Crystal record: InGa4P5 (I-4)

This crystal was built from InGa4As5 (I-4; itself made from GaAs by substitution) by replacing As by P.

How was it computed?
PBEsol: plane-wave DFT (VASP), gave the structure
G0W0@PBE: many-body GW (VASP), at the PBEsol geometry
MACE-MPA-0: machine-learned potential, relaxed for itself

Computing times, on virtual CPUs of a shared server
Method | k-points | One run
PBEsol (VASP) | 5×5×5 | not given
r2SCAN (GPAW) | 5×5×5 | 4.1 min on 8 CPUs
PBEsol0 (VASP) | 3×3×3 | not given
G0W0@PBE (VASP) | 2×2×2 | not given
MACE-MPA-0 | n/a | under 1 s on 1 CPU
One run is the wall time to compute the 10-atom cell from scratch, at fixed geometry with those k-points, plus any analysis of its bands, orbitals and charges, which differs between methods.

The G0W0@PBE gap is rough, as its k-mesh is coarse. The formation energy's elemental references include orthorhombic P.

Where are the atoms?
The crystal is tetragonal (I-4). Its primitive cell in POSCAR format:
InGa4P5
1.0
-4.3637 4.3637 2.7633
4.3637 -4.3637 2.7633
4.3637 4.3637 -2.7633
Ga P In
4 5 1
Direct
0.9011 0.6969 0.5966
0.6955 0.0989 0.7958
0.3031 0.8997 0.2042
0.1003 0.3045 0.4034
0.75 0.25 0.5
0.5572 0.6608 0.6844
0.3392 0.0236 0.8964
0.1272 0.4428 0.1036
0.9764 0.8728 0.3156
0.5 0.5 0

What does the calculation predict?
Property | Method and value
Band gap (eV) | PBEsol gives 1.51, G0W0@PBE gives 2.07
Formation energy (eV/atom) | PBEsol gives −0.358, MACE-MPA-0 gives −0.380
Volume per atom (Å³) | PBEsol gives 21.05, MACE-MPA-0 gives 22.01
Bulk modulus (GPa) | PBEsol gives 80, MACE-MPA-0 gives 78

In PBEsol the gap is direct; the valence edge is mainly P p; the conduction edge is mainly P s and Ga s. The hybrid PBEsol0 in the program VASP disagrees on the band gap, giving 2.93 eV.

What is known of its stability?
At 0 K, PBEsol finds no imaginary vibration at the zone centre.